Magnetic moments of K2Co2P2O9 (P-1)

The starting structure is that of Cs2Al2P2O9 (P-1), with Al replaced by Co, and Cs replaced by K.

VASP relaxed the atoms and the lattice in PBE+U, with PBE PAW potentials (O, P, K_sv, Co), a 520 eV cutoff, Gaussian smearing of 0.05 eV, U = 3.32 eV on Co d and 5×4×3 k-points along the computed cell's own vectors. r2SCAN was run once at that geometry, with no U, from the same starting spins. The spins are collinear and spin–orbit coupling is left out, so no moment has an orbital part. An atom's moment is the part within a sphere round it, so the atoms' moments needn't add up to the cell's. In a test, such moments on V to Ni lay typically 0.2 to 0.4 μB from measured ordered moments. In a test, a search of spin orders like the one below ended with antiparallel spins for three in four known antiferromagnets, and with parallel ones for seven in eight ferromagnets.

Computing times, on virtual CPUs of a shared server
Method | k-points | Work | Runs | Total CPU time
PBE+U (VASP) | 5×4×3 | 1 cell of 15 atoms, relaxed | 60 | 21 h
r2SCAN (VASP) | 5×4×3 | 1 cell of 15 atoms, fixed geometry | 1 | 40 min
A total includes any relaxation, mostly from another method's geometry, and further runs for band edges, spin states, other properties or references, whose cells and meshes can differ.

The atoms moved far, or the cell changed much in shape, as it relaxed. So its bonds may not be those of the starting structure. The PBE+U formation energy is against the pure elements, each relaxed by the same method but with no U on Co. It includes the fitted corrections of Wang et al. (2021) that the Materials Project uses: −0.687 eV for each O and −1.638 eV for each Co. In a test on known compounds, such values lay typically 0.05 eV per atom from measured enthalpies, and over 0.18 in one case of ten. It doesn't show whether the crystal is stable against other compounds.

The crystal is triclinic (P-1). Its 15-atom cell in fractional coordinates:
a, b, c = 5.101, 6.407, 9.044 Å; α, β, γ = 100.91°, 116.68°, 97.38°
O 0.1977 0.7318 0.2351
O 0.7077 0.6908 0.4396
O 0.3692 0.1704 0.8214
O 0.5772 0.5729 0.8579
O 0.8023 0.2682 0.7649
O 0.4228 0.4271 0.1421
O 0.2923 0.3092 0.5604
O 0 0 0
O 0.6308 0.8296 0.1786
P 0.5057 0.3319 0.7486
P 0.4943 0.6681 0.2514
K 0.6793 0.2316 0.416
K 0.3207 0.7684 0.584
Co 0.147 0.209 0.9388
Co 0.853 0.791 0.0612

Spin moments in μB, in the same order of atoms:
PBE+U: −0.11 −0.01 0.12 −0.11 0.11 0.11 0.01 0.00 −0.12 0.00 0.00 0.00 0.00 2.96 −2.96
r2SCAN: −0.12 −0.01 0.14 −0.12 0.12 0.12 0.01 0.00 −0.14 0.00 0.00 0.00 0.00 2.90 −2.90

Property | Method and value
Net spin moment of the 15-atom cell | PBE+U gives 0.00 μB, r2SCAN gives 0.00 μB
Formation energy | PBE+U gives −2.246 eV/atom
Volume | PBE+U gives 16.77 Å³ per atom

In PBE+U the state given has antiparallel spins that cancel, and a gap at the computed k-points. Its spins started with sizes of 0.6 μB on Co. The crystal was first relaxed from a start with parallel spins, and one other pattern of signs was then tried at that geometry. That lay 318 meV per atom of Co below the first state, so it was relaxed in its turn and is the one given. The first had parallel spins, with a net moment of 6.00 μB for this cell. An order that wasn't tried may lie lower. The relaxation kept the symmetry of the atoms and their starting spins. Any distortions of under 0.02 Å were then averaged out.